Relaxed structures: Sc2TiNbGe2

In Sc2TiNbGe2, a fraction x of the Ti atoms was replaced by Hf. Every composition used one cell of 12 atoms with 2 of these sites, and the atoms and the lattice relaxed.

Sc4HfTiNb2Ge4 (I-42m), relaxed in PBEsol (VASP):
{"group": "I-42m", "cell": {"a": 5.523, "c": 14.708}, "sites": [["Ge", "8i", 0.245, 0.245, 0.366], ["Hf", "2a", 0, 0, 0], ["Nb", "4c", 0, 0.5, 0], ["Sc", "8i", 0.2489, 0.2489, 0.1742], ["Ti", "2b", 0, 0, 0.5]]}

Sc2HfNbGe2 (P-4m2), relaxed in PBEsol (VASP):
{"group": "P-4m2", "cell": {"a": 3.946, "c": 7.395}, "sites": [["Ge", "2g", 0, 0.5, 0.2713], ["Hf", "1a", 0, 0, 0], ["Nb", "1b", 0.5, 0.5, 0], ["Sc", "2g", 0, 0.5, 0.6514]]}
